Relaxed structures: CdS

Shear strain was applied to CdS between [0001] and [1-100]. The strain is the decrease of the right angle between them, in hundredths of a radian. Only the atoms relaxed in the strained cells.

CdS (P63mc), relaxed in PBE+D3 (CP2K):
{"group": "P6_3mc", "cell": {"a": 4.172, "c": 6.799}, "sites": [["Cd", "2b", "1/3", "2/3", 0.5006], ["S", "2b", "1/3", "2/3", 0.1244]]}

CdS (P63mc), +2.25% shear strain between [0001] and [1-100], relaxed in PBEsol (our DFT code):
{"group": "Cm", "cell": {"a": 7.143, "b": 4.124, "c": 6.71, "beta": 91.29}, "sites": [["Cd", "2a", 0.1654, 0.5, 0.5007], ["Cd", "2a", 0.3322, 0, 0.0008], ["S", "2a", 0.168, 0.5, 0.1243], ["S", "2a", 0.3344, 0, 0.6242]]}

CdS (P63mc), +4.5% shear strain between [0001] and [1-100], relaxed in PBEsol (our DFT code):
{"group": "Cm", "cell": {"a": 7.144, "b": 4.124, "c": 6.712, "beta": 92.58}, "sites": [["Cd", "2a", 0.164, 0.5, 0.5007], ["Cd", "2a", 0.3313, 0, 0.0007], ["S", "2a", 0.1694, 0.5, 0.1243], ["S", "2a", 0.3354, 0, 0.6243]]}

CdS (P63mc), +6.75% shear strain between [0001] and [1-100], relaxed in PBEsol (our DFT code):
{"group": "Cm", "cell": {"a": 7.147, "b": 4.124, "c": 6.714, "beta": 93.87}, "sites": [["Cd", "2a", 0.1624, 0.5, 0.5005], ["Cd", "2a", 0.3305, 0, 0.0006], ["S", "2a", 0.1711, 0.5, 0.1245], ["S", "2a", 0.3361, 0, 0.6243]]}

CdS (P63mc), +6.75% shear strain between [0001] and [1-100], relaxed in PBE (VASP):
{"group": "Cm", "cell": {"a": 7.286, "b": 4.204, "c": 6.843, "beta": 93.87}, "sites": [["Cd", "2a", 0.1628, 0.5, 0.5006], ["Cd", "2a", 0.3305, 0, 0.0007], ["S", "2a", 0.1707, 0.5, 0.1244], ["S", "2a", 0.336, 0, 0.6243]]}

CdS (P63mc), +6.75% shear strain between [0001] and [1-100], relaxed in r2SCAN (VASP):
{"group": "Cm", "cell": {"a": 7.221, "b": 4.167, "c": 6.78, "beta": 93.87}, "sites": [["Cd", "2a", 0.1621, 0.5, 0.5006], ["Cd", "2a", 0.3306, 0, 0.0007], ["S", "2a", 0.1713, 0.5, 0.1244], ["S", "2a", 0.3359, 0, 0.6243]]}

CdS (P63mc), +6.75% shear strain between [0001] and [1-100], relaxed in PBE+D3 (CP2K):
{"group": "Cm", "cell": {"a": 7.231, "b": 4.172, "c": 6.801, "beta": 93.87}, "sites": [["Cd", "2a", 0.1628, 0.5, 0.5004], ["Cd", "2a", 0.3299, 0, 0.0004], ["S", "2a", 0.1708, 0.5, 0.1246], ["S", "2a", 0.3365, 0, 0.6245]]}
